Relaxed structures: Ir3Ni

Films of Ir3Ni with (110) faces were cut to different thicknesses. Each has the bulk's composition, and bare surfaces. Indices refer to the conventional cell of the ordered crystal (P4/mmm). On the cubic axes of the simpler crystal in which Ni and Ir aren't told apart, (110) is of the type {100}. The in-plane lattice was held at the bulk's, and all atoms relaxed.

Ir3Ni (P4/mmm), relaxed in r2SCAN+rVV10:
{"group": "P4/mmm", "cell": {"a": 2.697, "c": 7.249}, "sites": [["Ir", "1b", 0, 0, 0.5], ["Ir", "2h", 0.5, 0.5, 0.2375], ["Ni", "1a", 0, 0, 0]]}

The (110) surface of Ir3Ni (P4/mmm), 3.8 Å film, relaxed in r2SCAN:
8
Lattice="7.2787 0 0 0 3.8238 0 0 0 14.904" pbc="T T F"
Ir 1.721 0 6.588
Ir 5.557 0 6.588
Ni 0 1.912 6.554
Ir 3.639 1.912 6.597
Ir 3.639 0 8.307
Ir 1.721 1.912 8.316
Ir 5.557 1.912 8.316
Ni 0 0 8.35

The (110) surface of Ir3Ni (P4/mmm), 3.8 Å film, relaxed in PBEsol:
8
Lattice="7.2667 0 0 0 3.8082 0 0 0 14.904" pbc="T T F"
Ir 1.727 0 6.588
Ir 5.54 0 6.588
Ni 0 1.904 6.568
Ir 3.633 1.904 6.592
Ni 0 0 8.336
Ir 3.633 0 8.312
Ir 1.727 1.904 8.316
Ir 5.54 1.904 8.316

The (110) surface of Ir3Ni (P4/mmm), 3.8 Å film, relaxed in r2SCAN+rVV10:
8
Lattice="7.2467 0 0 0 3.8152 0 0 0 14.904" pbc="T T F"
Ni 0 1.908 6.547
Ir 1.71 0 6.587
Ir 5.536 0 6.587
Ir 3.623 1.908 6.596
Ir 3.623 0 8.308
Ir 1.71 1.908 8.317
Ir 5.536 1.908 8.317
Ni 0 0 8.357

The (110) surface of Ir3Ni (P4/mmm), 5.7 Å film, relaxed in r2SCAN:
12
Lattice="7.2787 0 0 0 3.8238 0 0 0 16.8079" pbc="T T F"
Ir 1.742 0 6.581
Ir 5.536 0 6.581
Ni 0 1.912 6.61
Ir 3.639 1.912 6.567
Ni 0 0 8.404
Ir 3.639 0 8.404
Ir 1.733 1.912 8.404
Ir 5.546 1.912 8.404
Ir 1.742 0 10.227
Ir 5.536 0 10.227
Ni 0 1.912 10.198
Ir 3.639 1.912 10.241

The (110) surface of Ir3Ni (P4/mmm), 5.7 Å film, relaxed in PBEsol:
12
Lattice="7.2667 0 0 0 3.8082 0 0 0 16.8079" pbc="T T F"
Ir 1.741 0 6.586
Ir 5.526 0 6.586
Ni 0 1.904 6.62
Ir 3.633 1.904 6.572
Ni 0 0 8.404
Ir 3.633 0 8.404
Ir 1.739 1.904 8.404
Ir 5.528 1.904 8.404
Ir 1.741 0 10.222
Ir 5.526 0 10.222
Ni 0 1.904 10.188
Ir 3.633 1.904 10.236

The (110) surface of Ir3Ni (P4/mmm), 5.7 Å film, relaxed in r2SCAN+rVV10:
12
Lattice="7.2467 0 0 0 3.8152 0 0 0 16.8079" pbc="T T F"
Ir 1.732 0 6.581
Ir 5.515 0 6.581
Ni 0 1.908 6.605
Ir 3.623 1.908 6.568
Ni 0 0 8.404
Ir 3.623 0 8.404
Ir 1.723 1.908 8.404
Ir 5.524 1.908 8.404
Ir 1.732 0 10.227
Ir 5.515 0 10.227
Ni 0 1.908 10.203
Ir 3.623 1.908 10.24

The (110) surface of Ir3Ni (P4/mmm), 7.6 Å film, relaxed in r2SCAN:
16
Lattice="7.2787 0 0 0 3.8238 0 0 0 18.7119" pbc="T T F"
Ir 1.699 0 6.571
Ir 5.58 0 6.571
Ni 0 1.912 6.593
Ir 3.639 1.912 6.556
Ni 0 0 8.427
Ir 3.639 0 8.353
Ir 1.757 1.912 8.397
Ir 5.522 1.912 8.397
Ir 1.757 0 10.315
Ir 5.522 0 10.315
Ni 0 1.912 10.285
Ir 3.639 1.912 10.359
Ni 0 0 12.118
Ir 1.699 1.912 12.141
Ir 5.58 1.912 12.141
Ir 3.639 0 12.156

The (110) surface of Ir3Ni (P4/mmm), 7.6 Å film, relaxed in PBEsol:
16
Lattice="7.2667 0 0 0 3.8082 0 0 0 18.7119" pbc="T T F"
Ir 1.71 0 6.578
Ir 5.557 0 6.578
Ni 0 1.904 6.61
Ir 3.633 1.904 6.564
Ni 0 0 8.423
Ir 3.633 0 8.367
Ir 1.757 1.904 8.401
Ir 5.51 1.904 8.401
Ir 1.757 0 10.311
Ir 5.51 0 10.311
Ni 0 1.904 10.289
Ir 3.633 1.904 10.344
Ni 0 0 12.102
Ir 3.633 0 12.147
Ir 1.71 1.904 12.133
Ir 5.557 1.904 12.133

The (110) surface of Ir3Ni (P4/mmm), 7.6 Å film, relaxed in r2SCAN+rVV10:
16
Lattice="7.2467 0 0 0 3.8152 0 0 0 18.7119" pbc="T T F"
Ir 1.69 0 6.573
Ir 5.557 0 6.573
Ni 0 1.908 6.591
Ir 3.623 1.908 6.559
Ni 0 0 8.429
Ir 3.623 0 8.358
Ir 1.746 1.908 8.399
Ir 5.501 1.908 8.399
Ir 1.746 0 10.312
Ir 5.501 0 10.312
Ni 0 1.908 10.283
Ir 3.623 1.908 10.354
Ni 0 0 12.121
Ir 1.69 1.908 12.139
Ir 5.557 1.908 12.139
Ir 3.623 0 12.153
